Relaxed structures: K3B2Ta3O12

In K3B2Ta3O12, one B atom in 4 was replaced by Si, Ni or Zn. All runs used one cell of 40 atoms, in which the atoms and the lattice relaxed.

K3B2Ta3O12 (P-62m), relaxed in PBEsol (Quantum ESPRESSO):
{"group": "P-62m", "cell": {"a": 8.806, "c": 3.905}, "sites": [["B", "2c", "1/3", "2/3", 0], ["K", "3g", 0, 0.5965, 0.5], ["O", "3f", 0, 0.8198, 0], ["O", "3g", 0, 0.2641, 0.5], ["O", "6j", 0.1873, 0.5031, 0], ["Ta", "3f", 0, 0.2468, 0]]}

Si substituting for B in K3B2Ta3O12 (P-62m), 1 in 4, spin-polarized, relaxed in PBEsol (Quantum ESPRESSO):
{"group": "P-6", "cell": {"a": 8.903, "c": 7.802}, "sites": [["B", "1b", 0, 0, 0.5], ["B", "1c", "1/3", "2/3", 0], ["B", "1d", "1/3", "2/3", 0.5], ["K", "6l", 0.0765, 0.7266, 0.2622], ["O", "3j", 0.0265, 0.1874, 0], ["O", "3j", 0.162, 0.5443, 0], ["O", "3j", 0.4773, 0.3207, 0], ["O", "3k", 0.1634, 0.0185, 0.5], ["O", "3k", 0.1693, 0.5235, 0.5], ["O", "3k", 0.4887, 0.3331, 0.5], ["O", "6l", 0.4086, 0.0692, 0.2489], ["Si", "1a", 0, 0, 0], ["Ta", "3j", 0.4368, 0.0838, 0], ["Ta", "3k", 0.4206, 0.089, 0.5]]}

Ni substituting for B in K3B2Ta3O12 (P-62m), 1 in 4, spin-polarized, relaxed in PBEsol (Quantum ESPRESSO):
{"group": "P-6", "cell": {"a": 8.899, "c": 7.821}, "sites": [["B", "1b", 0, 0, 0.5], ["B", "1c", "1/3", "2/3", 0], ["B", "1d", "1/3", "2/3", 0.5], ["K", "6l", 0.0721, 0.732, 0.2593], ["Ni", "1a", 0, 0, 0], ["O", "3j", 0.0325, 0.2085, 0], ["O", "3j", 0.1572, 0.5643, 0], ["O", "3j", 0.477, 0.3157, 0], ["O", "3k", 0.1651, 0.0214, 0.5], ["O", "3k", 0.1693, 0.5233, 0.5], ["O", "3k", 0.4882, 0.3312, 0.5], ["O", "6l", 0.4135, 0.0673, 0.251], ["Ta", "3j", 0.4352, 0.081, 0], ["Ta", "3k", 0.4215, 0.0875, 0.5]]}

Zn substituting for B in K3B2Ta3O12 (P-62m), 1 in 4, relaxed in PBEsol (Quantum ESPRESSO):
{"group": "P-6", "cell": {"a": 8.898, "c": 7.852}, "sites": [["B", "1b", 0, 0, 0.5], ["B", "1c", "1/3", "2/3", 0], ["B", "1d", "1/3", "2/3", 0.5], ["K", "6l", 0.0741, 0.729, 0.2576], ["O", "3j", 0.0411, 0.2214, 0], ["O", "3j", 0.1566, 0.5711, 0], ["O", "3j", 0.4754, 0.3147, 0], ["O", "3k", 0.1648, 0.0203, 0.5], ["O", "3k", 0.1696, 0.5232, 0.5], ["O", "3k", 0.4876, 0.3305, 0.5], ["O", "6l", 0.4187, 0.0684, 0.2527], ["Ta", "3j", 0.4289, 0.0809, 0], ["Ta", "3k", 0.4216, 0.0874, 0.5], ["Zn", "1a", 0, 0, 0]]}
